Computed properties of Ga4TeSe2S (Cm)

This crystal was built from In4TeSe2S (Cm; itself made from InTe by substitution) by replacing In by Ga.

Structure relaxed by PBE in the program VASP. Also run on that structure: the hybrid HSE06@PBE (GPAW). Relaxed separately: the machine-learned potential PET-OMat-S.

Computing times, on virtual CPUs of a shared server
Method | k-points | One run
PBE (VASP) | 8×8×7 | not given
HSE06@PBE (GPAW) | 4×4×4 | 5.2 min on 2 CPUs
PET-OMat-S | n/a | under 1 s on 1 CPU
One run is the wall time to compute the 8-atom cell from scratch, at fixed geometry with those k-points, plus any analysis of its bands, orbitals and charges, which differs between methods.

A machine-learned potential finds that this structure, once disturbed, distorts and gains at least 14 meV per atom. The HSE06@PBE k-mesh misses a band edge, which was reached by a step of 0.18 eV along the PBE bands. Spin-orbit coupling is left out of the properties listed below, though the crystal holds Te. The formation energy's elemental references include the S8 molecule. In PBE, the valence edge lies off the points of symmetry and was only roughly located, which at times puts the hole mass 10% or more off.

The crystal is monoclinic (Cm). Its primitive cell in POSCAR format:
Ga4TeSe2S
1.0
5.7705 -3.184 -0.0918
5.7705 3.184 -0.0918
-5.8619 0 5.6253
S Se Ga Te
1 2 4 1
Direct
0.8311 0.8311 0.1841
0.1599 0.1599 0.8459
0.317 0.317 0.4763
0.7493 0.2889 0.9923
0.2889 0.7493 0.9923
0.2301 0.7469 0.4975
0.7469 0.2301 0.4975
0.6768 0.6768 0.5141

At 0 K, PET-OMat-S finds it unstable, with imaginary vibration at the zone centre (down to 51i cm⁻¹).

Property | Method and value
Band gap (eV) | PBE gives 0.60, HSE06@PBE gives 1.02
Formation energy (eV/atom) | PBE gives −0.382, PET-OMat-S gives −0.387
Volume per atom (Å³) | PBE gives 25.41, PET-OMat-S gives 25.46
Harmonic-mean hole mass (m_e) | PBE gives 0.35

In PBE the gap is indirect; the valence edge is mainly Ga s, Te p and Se p.